Relaxed structures: In5P4As

Films of In5P4As with (100) faces were cut to different thicknesses. Each has the bulk's composition, and bare surfaces. Indices refer to the conventional cell of the ordered crystal (I-4). On the cubic axes of the simpler crystal in which P and As aren't told apart, (100) is of the type {310}. The in-plane lattice was held at the bulk's, and all atoms relaxed.

The (100) surface of In5P4As (I-4), 4.7 Å film, relaxed in r2SCAN (VASP):
10
Lattice="9.3994 0 0 0 5.9454 0 0 0 16.8104" pbc="T T F"
In 2.934 1.194 6.441
P 0.888 5.119 6.465
P 1.569 3.417 7.452
In 7.04 5.139 7.52
As 4.7 0.357 8.405
In 0 1.119 8.405
In 2.36 5.139 9.291
P 7.83 3.417 9.358
P 8.511 5.119 10.346
In 6.466 1.194 10.369

The (100) surface of In5P4As (I-4), 4.7 Å film, relaxed in PBEsol (GPAW):
10
Lattice="9.3434 0 0 0 5.91 0 0 0 16.8104" pbc="T T F"
In 2.872 1.175 6.542
P 0.821 5.132 6.468
P 1.496 3.387 7.451
In 7.087 5.116 7.534
As 4.672 0.229 8.405
In 0 1.178 8.405
In 2.256 5.116 9.277
P 7.848 3.387 9.359
In 6.471 1.175 10.269
P 8.522 5.132 10.342

The (100) surface of In5P4As (I-4), 9.3 Å film, relaxed in r2SCAN (VASP):
20
Lattice="9.3994 0 0 0 5.9454 0 0 0 21.4826" pbc="T T F"
In 3.641 3.006 6.266
P 9.197 5.059 6.813
P 1.172 3.418 7.437
In 6.99 4.53 7.987
As 4.692 5.863 7.958
In 0.036 1.222 8.457
In 2.772 4.44 9.258
P 7.519 2.587 9.517
In 5.462 1.191 10.191
P 1.023 5.844 10.45
P 3.676 2.872 11.033
In 8.637 4.164 11.291
P 6.58 5.559 11.966
In 1.928 1.467 12.225
In 4.663 4.195 13.025
In 7.109 1.557 13.496
As 0.007 2.89 13.525
P 3.527 0.445 14.045
P 4.902 2.087 14.67
In 1.059 0.033 15.216

The (100) surface of In5P4As (I-4), 9.3 Å film, relaxed in PBEsol (GPAW):
20
Lattice="9.3434 0 0 0 5.91 0 0 0 21.4826" pbc="T T F"
In 3.842 2.823 6.647
P 9.164 5.04 6.814
P 1.206 3.391 7.41
In 6.971 4.542 8.012
As 4.657 5.859 7.983
In 0.048 1.24 8.439
In 2.737 4.425 9.272
P 7.481 2.58 9.518
In 5.434 1.2 10.217
P 1.003 5.838 10.436
P 3.669 2.883 11.047
In 8.581 4.155 11.266
P 6.534 5.535 11.965
In 1.935 1.47 12.211
In 4.623 4.195 13.044
In 7.044 1.587 13.471
As 0.015 2.904 13.5
P 3.466 0.436 14.073
P 4.852 2.085 14.669
In 0.83 5.778 14.836

The (100) surface of In5P4As (I-4), 14.0 Å film, relaxed in r2SCAN (VASP):
30
Lattice="9.3994 0 0 0 5.9454 0 0 0 26.1547" pbc="T T F"
In 3.729 3.117 6.327
P 9.235 5.133 6.76
P 1.214 3.496 7.401
In 6.985 4.616 7.872
As 4.653 5.875 8.013
In 0.072 1.319 8.374
P 7.5 2.668 9.387
In 2.757 4.407 9.353
In 5.504 1.278 10.18
P 0.99 5.926 10.368
In 8.478 4.357 11.128
P 3.731 2.839 11.168
P 6.52 5.775 12.053
In 1.961 1.352 12.257
As 0 2.883 13.077
In 4.7 4.278 13.077
In 7.438 1.352 13.898
P 2.879 5.775 14.102
P 5.668 2.839 14.986
In 0.921 4.357 15.027
P 8.409 5.926 15.787
In 3.895 1.278 15.975
P 1.899 2.668 16.768
In 6.642 4.407 16.801
In 9.327 1.319 17.781
As 4.746 5.875 18.141
In 2.414 4.616 18.283
P 8.185 3.496 18.754
P 0.164 5.133 19.394
In 5.671 3.117 19.828

The (100) surface of In5P4As (I-4), 14.0 Å film, relaxed in PBEsol (GPAW):
30
Lattice="9.3434 0 0 0 5.91 0 0 0 26.1547" pbc="T T F"
In 3.904 2.872 6.723
P 9.212 5.11 6.781
P 1.252 3.464 7.399
In 6.968 4.629 7.906
As 4.616 5.87 8.047
In 0.085 1.33 8.385
P 7.461 2.662 9.401
In 2.727 4.39 9.381
In 5.472 1.291 10.205
P 0.976 -0.001 10.379
In 8.424 4.344 11.125
P 3.708 2.843 11.188
P 6.483 5.755 12.055
In 1.95 1.357 12.265
As 0 2.886 13.077
In 4.672 4.274 13.077
In 7.393 1.357 13.89
P 2.86 5.755 14.1
P 5.636 2.843 14.967
In 0.919 4.344 15.03
P 8.368 -0.001 15.775
In 3.872 1.291 15.95
P 1.882 2.662 16.754
In 6.616 4.39 16.773
In 9.258 1.33 17.77
As 4.727 5.87 18.108
In 2.375 4.629 18.248
P 8.091 3.464 18.756
In 5.439 2.872 19.432
P 0.131 5.11 19.373

The (100) surface of In5P4As (I-4), 18.7 Å film, relaxed in r2SCAN (VASP):
40
Lattice="9.3994 0 0 0 5.9454 0 0 0 30.8268" pbc="T T F"
In 3.748 3.082 6.342
P 9.235 5.154 6.725
P 1.216 3.519 7.373
In 6.989 4.656 7.858
As 4.665 5.933 8.021
In 0.063 1.344 8.344
In 2.76 4.45 9.32
P 7.503 2.708 9.372
In 5.519 1.326 10.193
P 0.972 5.941 10.334
P 3.726 2.891 11.141
In 8.476 4.362 11.14
P 6.557 5.828 12.065
In 1.928 1.409 12.187
In 4.715 4.346 13.029
As 9.38 2.891 13.108
In 7.454 1.325 13.998
P 2.861 5.841 14.013
P 5.644 2.883 14.921
In 0.957 4.428 14.99
In 3.742 1.455 15.836
P 8.455 5.856 15.906
P 1.838 2.868 16.813
In 6.645 4.298 16.829
As 4.719 5.864 17.719
In 9.384 1.374 17.798
In 2.771 4.382 18.64
P 7.542 2.855 18.761
In 5.623 1.39 19.687
P 0.974 5.864 19.686
P 3.728 2.968 20.493
In 8.58 4.299 20.633
In 1.94 1.477 21.507
P 6.596 5.68 21.455
In 4.637 4.316 22.482
As 0.034 2.96 22.806
In 7.11 1.684 22.969
P 3.483 0.546 23.454
P 4.865 2.181 24.101
In 0.952 0.109 24.485

The (100) surface of In5P4As (I-4), 18.7 Å film, relaxed in PBEsol (GPAW):
40
Lattice="9.3434 0 0 0 5.91 0 0 0 30.8268" pbc="T T F"
In 3.917 2.883 6.722
P 9.212 5.126 6.755
P 1.256 3.482 7.379
In 6.975 4.661 7.899
As 4.633 0.007 8.064
In 0.079 1.348 8.362
P 7.467 2.693 9.391
In 2.733 4.424 9.357
In 5.49 1.331 10.229
P 0.96 0.006 10.353
In 8.424 4.343 11.143
P 3.707 2.889 11.173
P 6.523 5.802 12.078
In 1.92 1.407 12.203
In 4.692 4.333 13.046
As 9.323 2.886 13.112
In 7.41 1.325 14.002
P 2.848 5.817 14.023
P 5.613 2.877 14.926
In 0.952 4.414 14.989
In 3.72 1.459 15.838
P 8.402 5.832 15.901
P 1.823 2.862 16.803
In 6.605 4.281 16.825
As 4.692 5.841 17.715
In 9.323 1.378 17.78
In 2.751 4.362 18.624
P 7.493 2.847 18.749
In 5.591 1.388 19.684
P 0.965 5.844 19.654
P 3.711 2.961 20.474
In 8.525 4.286 20.598
P 6.548 5.648 21.436
In 1.938 1.469 21.47
In 4.593 4.303 22.464
As 0.039 2.962 22.763
In 7.041 1.706 22.928
P 3.416 0.527 23.448
P 4.803 2.171 24.072
In 0.755 5.838 24.105
